Relaxed structures: Cu3PS4

One point defect at a time was put into Cu3PS4: P-on-Cu antisite; S-on-Cu antisite; S interstitial. The perfect cell has 32 atoms. Its lattice was held, and the atoms relaxed.

A neutral P-on-Cu antisite in Cu3PS4 (P-43m), 32-atom cell, relaxed in r2SCAN:
32
Lattice="5.1596 5.1596 5.1596 5.1596 -5.1596 -5.1596 5.1596 5.1596 -5.1596" pbc="T T T"
Cu 7.636 0.048 -7.59
S 9.129 1.201 -6.385
S 11.563 3.903 -6.349
Cu 7.746 2.54 -5.201
P 5.145 -0.065 -5.145
P 10.319 5.109 -5.117
S 6.328 1.149 -3.974
S 9.076 -1.225 -3.911
S 11.471 1.16 -3.884
S 9.074 3.904 -3.912
S 11.563 6.342 -3.911
P 5.261 3.643 -3.651
S 3.333 3.324 -3.332
Cu 5.195 -2.595 -2.598
Cu 7.712 -0.001 -2.578
Cu 2.736 0.058 -2.565
Cu 10.254 2.548 -2.556
Cu 7.746 5.193 -2.548
S 1.35 -1.181 -1.332
S 4.165 1.207 -1.215
S 9.095 1.177 -1.185
S 11.471 3.876 -1.168
S 6.328 3.966 -1.157
S 9.129 6.378 -1.208
P 0.185 0.061 -0.068
Cu 2.736 2.558 -0.065
Cu 7.636 7.582 -0.056
Cu 7.712 2.57 -0.007
P 5.145 5.137 0.057
S 1.35 1.324 1.173
S 9.076 3.904 1.218
Cu 5.195 2.591 2.587

A neutral P-on-Cu antisite in Cu3PS4 (P-43m), 32-atom cell, relaxed in PBEsol:
32
Lattice="5.1206 5.1206 5.1206 5.1206 -5.1206 -5.1206 5.1206 5.1206 -5.1206" pbc="T T T"
Cu 7.625 0.023 -7.574
S 9.038 1.223 -6.353
S 6.299 -1.271 -6.29
S 11.496 3.864 -6.315
Cu 7.671 2.531 -5.154
P 10.199 0 -5.054
P 10.242 5.068 -5.076
S 8.968 -1.217 -3.864
S 6.262 1.183 -3.931
S 8.993 3.857 -3.864
S 11.496 6.307 -3.872
P 5.318 3.537 -3.545
S 3.352 3.231 -3.239
Cu 5.15 -2.554 -2.585
Cu 7.637 0.038 -2.555
Cu 2.709 0.052 -2.527
Cu 10.218 2.539 -2.546
Cu 7.671 5.146 -2.539
S 1.328 -1.188 -1.325
S 4.131 1.223 -1.231
S 9.025 1.203 -1.211
S 6.262 3.924 -1.19
S 9.038 6.345 -1.231
Cu 2.709 2.519 -0.06
P 0.139 0.028 -0.036
Cu 7.637 2.547 -0.045
P 10.199 5.046 -0.008
Cu 7.625 7.567 -0.031
S 1.328 1.317 1.181
S 8.968 3.856 1.21
S 6.299 6.282 1.263
Cu 5.15 2.577 2.547

A neutral S-on-Cu antisite in Cu3PS4 (P-43m), 32-atom cell, relaxed in r2SCAN:
32
Lattice="5.1596 5.1596 5.1596 5.1596 -5.1596 -5.1596 5.1596 5.1596 -5.1596" pbc="T T T"
P 10.25 0.042 -10.238
Cu 7.742 0.007 -7.723
S 9.069 1.305 -6.314
Cu 7.743 -2.57 -5.145
P 10.289 0.078 -5.075
Cu 7.711 2.722 -5.053
Cu 12.833 2.711 -5.076
S 6.634 0.616 -4.535
S 6.336 -3.877 -3.912
S 11.516 1.277 -3.877
S 3.984 3.972 -3.878
S 9.072 4.052 -3.865
S 11.495 6.4 -3.87
S 9.069 -1.16 -3.847
S 6.464 2.045 -3.113
Cu 5.094 -2.525 -2.582
Cu 10.212 2.548 -2.606
Cu 7.576 5.213 -2.505
Cu 10.254 7.732 -2.519
Cu 2.514 0.079 -2.442
Cu 7.709 0.104 -2.43
S 11.49 3.833 -1.32
S 6.301 -1.163 -1.182
S 3.986 1.276 -1.181
S 8.95 6.414 -1.19
S 11.461 9.132 -1.158
S 9.072 1.289 -1.101
S 6.197 4.023 -1.13
P 10.064 4.971 -0.182
P 5.09 0.074 0.048
Cu 7.575 2.648 0.06
S 8.948 3.963 1.26

A neutral S-on-Cu antisite in Cu3PS4 (P-43m), 32-atom cell, relaxed in PBEsol:
32
Lattice="5.1206 5.1206 5.1206 5.1206 -5.1206 -5.1206 5.1206 5.1206 -5.1206" pbc="T T T"
P 10.177 0.054 -10.165
Cu 7.699 0.005 -7.675
S 8.98 1.311 -6.279
P 10.211 0.076 -5.039
Cu 7.632 2.691 -5.004
Cu 12.74 2.71 -5.024
S 6.603 0.593 -4.522
S 6.307 -3.827 -3.869
S 8.981 -1.165 -3.804
S 11.449 1.277 -3.838
S 3.974 3.919 -3.825
S 8.981 4.006 -3.814
S 11.428 6.367 -3.821
S 6.398 2.031 -3.082
Cu 5.05 -2.504 -2.564
Cu 10.138 2.531 -2.583
Cu 7.517 5.166 -2.474
Cu 10.171 7.671 -2.498
Cu 2.498 0.091 -2.406
Cu 7.631 0.11 -2.425
S 11.446 3.791 -1.323
S 6.265 -1.171 -1.183
S 3.974 1.29 -1.195
S 6.141 3.959 -1.156
S 8.856 6.393 -1.186
S 11.386 9.053 -1.165
S 8.98 1.3 -1.109
P 9.972 4.92 -0.195
Cu 2.579 2.561 0.012
P 5.056 0.07 0.06
Cu 7.517 2.64 0.051
S 8.856 3.928 1.278

A neutral S interstitial in Cu3PS4 (P-43m), 32-atom cell, relaxed in r2SCAN:
33
Lattice="5.1596 5.1596 5.1596 5.1596 -5.1596 -5.1596 5.1596 5.1596 -5.1596" pbc="T T T"
Cu 10.141 2.415 -7.671
S 8.713 1.055 -6.525
S 11.447 3.823 -6.396
Cu 7.497 2.58 -5.352
Cu 7.552 -2.544 -5.191
P 5.065 0.065 -5.054
P 10.345 5.103 -5.148
P 9.644 0.476 -4.707
S 9.049 3.869 -4.088
S 8.876 -1.315 -3.909
S 6.314 1.277 -3.885
S 11.601 6.223 -3.889
S 6.379 6.374 -3.899
S 3.874 -1.192 -3.82
Cu 10.059 2.053 -3.165
S 12.252 2.25 -3.149
Cu 7.884 5.13 -2.691
Cu 2.658 0.208 -2.582
Cu 12.758 4.579 -2.585
Cu 7.577 -0.071 -2.52
Cu 5.14 2.665 -2.534
S 6.7 3.712 -1.381
S 9.105 1.187 -1.276
S 9.132 6.438 -1.267
S 4.033 1.255 -1.085
S 11.171 3.905 -1.094
Cu 7.777 7.76 -0.09
S 6.445 5.285 -0.043
Cu 7.841 2.432 0.096
S 9.257 9.139 1.059
Cu 5.209 2.598 2.46
S 6.399 4.072 3.758
P 5.243 5.225 5.071

A neutral S interstitial in Cu3PS4 (P-43m), 32-atom cell, relaxed in PBEsol:
33
Lattice="5.1206 5.1206 5.1206 5.1206 -5.1206 -5.1206 5.1206 5.1206 -5.1206" pbc="T T T"
Cu 10.084 2.388 -7.614
S 8.67 1.056 -6.477
S 11.369 3.788 -6.369
Cu 7.459 2.553 -5.303
Cu 7.506 -2.526 -5.181
P 10.261 5.072 -5.117
P 5.036 0.058 -5.02
P 9.581 0.509 -4.626
S 8.957 3.83 -4.053
S 8.817 -1.321 -3.883
S 6.355 6.341 -3.855
S 3.85 -1.221 -3.789
S 6.287 1.287 -3.84
S 11.527 6.195 -3.846
Cu 9.979 2.09 -3.075
S 12.166 2.223 -3.123
Cu 7.812 5.084 -2.662
Cu 2.609 0.168 -2.601
Cu 12.669 4.594 -2.569
Cu 7.528 -0.072 -2.521
Cu 5.088 2.649 -2.507
S 6.632 3.698 -1.352
S 9.009 1.174 -1.27
S 9.056 6.391 -1.281
S 3.961 1.248 -1.119
S 11.091 3.848 -1.131
P 0.085 0.058 -0.078
Cu 7.697 7.68 -0.104
S 6.444 5.284 0.006
Cu 7.775 2.415 0.09
S 9.155 9.044 1.061
Cu 5.164 2.574 2.437
S 6.353 4.012 3.722
